Relaxed structures: ZrNbRuC

Films of ZrNbRuC with (11-20) faces were cut to different thicknesses. Each has the bulk's composition, and bare surfaces. The in-plane lattice was held at the bulk's, and all atoms relaxed.

The (11-20) surface of ZrNbRuC (P-6m2), 4.7 Å film, relaxed in r2SCAN:
24
Lattice="13.6384 0 0 0 5.4488 0 0 0 16.1125" pbc="T T F"
C 3.275 2.713 6.515
C 10.363 2.713 6.515
Zr 4.636 4.466 6.467
Zr 9.003 4.466 6.467
Nb 2.092 1.022 6.652
Nb 11.546 1.022 6.652
Ru 6.819 0.593 6.787
Ru 0 4.832 6.806
Ru 0 1.762 8.056
Zr 4.733 1.809 8.056
Zr 8.906 1.809 8.056
Nb 2.091 3.64 8.056
Nb 11.547 3.64 8.056
Ru 6.819 3.696 8.056
C 3.389 5.41 8.056
C 10.25 5.41 8.056
Ru 6.819 0.593 9.325
Ru 0 4.832 9.307
Nb 2.092 1.022 9.46
Nb 11.546 1.022 9.46
C 3.275 2.713 9.598
C 10.363 2.713 9.598
Zr 4.636 4.466 9.646
Zr 9.003 4.466 9.646

The (11-20) surface of ZrNbRuC (P-6m2), 4.7 Å film, relaxed in PBEsol:
24
Lattice="13.6032 0 0 0 5.3904 0 0 0 16.1125" pbc="T T F"
C 3.273 2.683 6.518
C 10.33 2.683 6.518
Zr 4.62 4.432 6.482
Zr 8.983 4.432 6.482
Nb 2.09 0.998 6.657
Nb 11.513 0.998 6.657
Ru 6.802 0.606 6.792
Ru 0 4.751 6.812
Ru 0 1.724 8.056
Zr 4.712 1.792 8.056
Zr 8.891 1.792 8.056
Nb 2.09 3.602 8.056
Nb 11.513 3.602 8.056
Ru 6.802 3.676 8.056
C 3.374 5.362 8.056
C 10.229 5.362 8.056
Ru 6.802 0.606 9.32
Ru 0 4.751 9.301
Nb 2.09 0.998 9.456
Nb 11.513 0.998 9.456
C 3.273 2.683 9.594
C 10.33 2.683 9.594
Zr 4.62 4.432 9.631
Zr 8.983 4.432 9.631

The (11-20) surface of ZrNbRuC (P-6m2), 6.2 Å film, relaxed in r2SCAN:
32
Lattice="13.6384 0 0 0 5.4488 0 0 0 17.6687" pbc="T T F"
Zr 4.722 4.405 6.416
Zr 8.916 4.405 6.416
C 3.313 2.701 6.487
C 10.325 2.701 6.487
Nb 2.078 1.072 6.612
Nb 11.561 1.072 6.612
Ru 6.819 0.599 7.003
Ru 0 4.901 7.573
Ru 0 2.069 7.655
Ru 6.819 3.558 7.937
C 3.379 5.407 7.915
C 10.259 5.407 7.915
Zr 4.738 1.777 8.007
Zr 8.901 1.777 8.007
Nb 2.188 3.593 8.071
Nb 11.451 3.593 8.071
Nb 2.188 0.868 9.598
Nb 11.451 0.868 9.598
Ru 6.819 0.834 9.732
Zr 4.738 4.501 9.662
Zr 8.901 4.501 9.662
C 3.379 2.683 9.754
C 10.259 2.683 9.754
Ru 0 4.794 10.014
Ru 0 2.177 10.095
Ru 6.819 3.323 10.665
Nb 2.078 3.797 11.057
Nb 11.561 3.797 11.057
C 3.313 5.426 11.181
C 10.325 5.426 11.181
Zr 4.722 1.681 11.253
Zr 8.916 1.681 11.253

The (11-20) surface of ZrNbRuC (P-6m2), 6.2 Å film, relaxed in PBEsol:
32
Lattice="13.6032 0 0 0 5.3904 0 0 0 17.6687" pbc="T T F"
Zr 4.693 4.376 6.436
Zr 8.91 4.376 6.436
C 3.302 2.669 6.498
C 10.301 2.669 6.498
Nb 2.083 1.035 6.625
Nb 11.52 1.035 6.625
Ru 6.802 0.592 7.038
Ru 0 2.06 7.645
Ru 0 4.862 7.586
C 3.374 5.347 7.942
C 10.229 5.347 7.942
Zr 4.712 1.764 8.015
Zr 8.891 1.764 8.015
Ru 6.802 3.518 7.955
Nb 2.181 3.549 8.081
Nb 11.422 3.549 8.081
Nb 2.181 0.854 9.587
Nb 11.422 0.854 9.587
Ru 6.802 0.823 9.714
C 3.374 2.652 9.727
C 10.229 2.652 9.727
Zr 4.712 4.459 9.654
Zr 8.891 4.459 9.654
Ru 0 4.756 10.023
Ru 0 2.166 10.083
Ru 6.802 3.288 10.631
Nb 2.083 3.731 11.044
Nb 11.52 3.731 11.044
Zr 4.693 1.681 11.233
Zr 8.91 1.681 11.233
C 3.302 5.364 11.171
C 10.301 5.364 11.171

The (11-20) surface of ZrNbRuC (P-6m2), 7.8 Å film, relaxed in r2SCAN:
40
Lattice="13.6384 0 0 0 5.4488 0 0 0 19.225" pbc="T T F"
Zr 4.613 4.442 6.377
Zr 9.025 4.442 6.377
C 3.172 2.733 6.485
C 10.467 2.733 6.485
Nb 1.91 1.052 6.679
Nb 11.728 1.052 6.679
Ru 0 4.812 6.932
Ru 6.819 0.386 7.192
Zr 4.652 1.803 7.91
Zr 8.986 1.803 7.91
C 3.336 5.421 7.913
C 10.303 5.421 7.913
Ru 6.819 3.478 8.015
Nb 2.099 3.654 8.054
Nb 11.539 3.654 8.054
Ru 0 1.839 8.263
Nb 2.207 0.891 9.612
Nb 11.431 0.891 9.612
Ru 6.819 1.391 9.612
C 3.356 2.749 9.612
C 10.282 2.749 9.612
Zr 4.761 4.551 9.612
Zr 8.877 4.551 9.612
Ru 0 4.652 9.612
Ru 0 1.839 10.962
Ru 6.819 3.478 11.21
Nb 2.099 3.654 11.171
Nb 11.539 3.654 11.171
Zr 4.652 1.803 11.315
Zr 8.986 1.803 11.315
C 3.336 5.421 11.312
C 10.303 5.421 11.312
Ru 6.819 0.386 12.033
Ru 0 4.812 12.293
Nb 1.91 1.052 12.546
Nb 11.728 1.052 12.546
C 3.172 2.733 12.74
C 10.467 2.733 12.74
Zr 4.613 4.442 12.848
Zr 9.025 4.442 12.848

The (11-20) surface of ZrNbRuC (P-6m2), 7.8 Å film, relaxed in PBEsol:
40
Lattice="13.6032 0 0 0 5.3904 0 0 0 19.225" pbc="T T F"
Zr 4.6 4.412 6.407
Zr 9.003 4.412 6.407
C 3.174 2.703 6.5
C 10.429 2.703 6.5
Nb 1.918 1.028 6.695
Nb 11.685 1.028 6.695
Ru 0 4.738 6.955
Ru 6.802 0.387 7.212
Zr 4.634 1.793 7.924
Zr 8.969 1.793 7.924
C 3.331 5.37 7.94
C 10.272 5.37 7.94
Ru 6.802 3.427 8.053
Nb 2.094 3.617 8.062
Nb 11.509 3.617 8.062
Ru 0 1.811 8.267
Nb 2.2 0.882 9.612
Nb 11.403 0.882 9.612
Ru 6.802 1.342 9.612
C 3.35 2.722 9.612
C 10.254 2.722 9.612
Zr 4.739 4.514 9.612
Zr 8.864 4.514 9.612
Ru 0 4.598 9.612
Ru 0 1.811 10.958
Ru 6.802 3.427 11.172
Nb 2.094 3.617 11.163
Nb 11.509 3.617 11.163
Zr 4.634 1.793 11.301
Zr 8.969 1.793 11.301
C 3.331 5.37 11.285
C 10.272 5.37 11.285
Ru 6.802 0.387 12.013
Ru 0 4.738 12.27
Nb 1.918 1.028 12.53
Nb 11.685 1.028 12.53
C 3.174 2.703 12.725
C 10.429 2.703 12.725
Zr 4.6 4.412 12.818
Zr 9.003 4.412 12.818
